Relaxed structures: TaNbMo2C2

Superlattices of TaNbMo2C2 and TaNbCr2C2 were built with (0001) interfaces. Each has n planes of Mo and then n of Cr, and n was varied. Each stands free: its atoms and lattice relaxed, so the two kinds of layer share one in-plane lattice. The two pure crystals are given unstrained, in the same structure.

TaNbCrMoC2 (P3m1), 1 + 1 superlattice, relaxed in PBEsol (VASP):
{"group": "P3m1", "cell": {"a": 3.038, "c": 9.251}, "sites": [["C", "1c", "2/3", "1/3", 0.2332], ["C", "1c", "2/3", "1/3", 0.7513], ["Cr", "1b", "1/3", "2/3", 0.1306], ["Mo", "1b", "1/3", "2/3", 0.6278], ["Nb", "1a", 0, 0, 0.8865], ["Ta", "1a", 0, 0, 0.3705]]}

TaNbCrMoC2 (P3m1), 2 + 2 superlattice, relaxed in r2SCAN (VASP):
{"group": "P3m1", "cell": {"a": 3.057, "c": 18.607}, "sites": [["C", "1c", "2/3", "1/3", 0.1212], ["C", "1c", "2/3", "1/3", 0.3619], ["C", "1c", "2/3", "1/3", 0.6227], ["C", "1c", "2/3", "1/3", 0.8798], ["Cr", "1b", "1/3", "2/3", 0.0693], ["Cr", "1b", "1/3", "2/3", 0.3105], ["Mo", "1b", "1/3", "2/3", 0.56], ["Mo", "1b", "1/3", "2/3", 0.8174], ["Nb", "1a", 0, 0, 0.4306], ["Nb", "1a", 0, 0, 0.9475], ["Ta", "1a", 0, 0, 0.1892], ["Ta", "1a", 0, 0, 0.6901]]}

TaNbCrMoC2 (P3m1), 2 + 2 superlattice, relaxed in PBEsol (VASP):
{"group": "P3m1", "cell": {"a": 3.037, "c": 18.516}, "sites": [["C", "1c", "2/3", "1/3", 0.1206], ["C", "1c", "2/3", "1/3", 0.3618], ["C", "1c", "2/3", "1/3", 0.6224], ["C", "1c", "2/3", "1/3", 0.8798], ["Cr", "1b", "1/3", "2/3", 0.0694], ["Cr", "1b", "1/3", "2/3", 0.311], ["Mo", "1b", "1/3", "2/3", 0.5602], ["Mo", "1b", "1/3", "2/3", 0.8177], ["Nb", "1a", 0, 0, 0.4305], ["Nb", "1a", 0, 0, 0.9474], ["Ta", "1a", 0, 0, 0.1891], ["Ta", "1a", 0, 0, 0.6901]]}

TaNbCr2C2 (P3m1), relaxed in PBEsol (VASP):
{"group": "P3m1", "cell": {"a": 2.986, "c": 9.049}, "sites": [["C", "1b", "1/3", "2/3", 0.238], ["C", "1b", "1/3", "2/3", 0.7367], ["Cr", "1c", "2/3", "1/3", 0.1323], ["Cr", "1c", "2/3", "1/3", 0.6314], ["Nb", "1a", 0, 0, 0.8802], ["Ta", "1a", 0, 0, 0.3814]]}
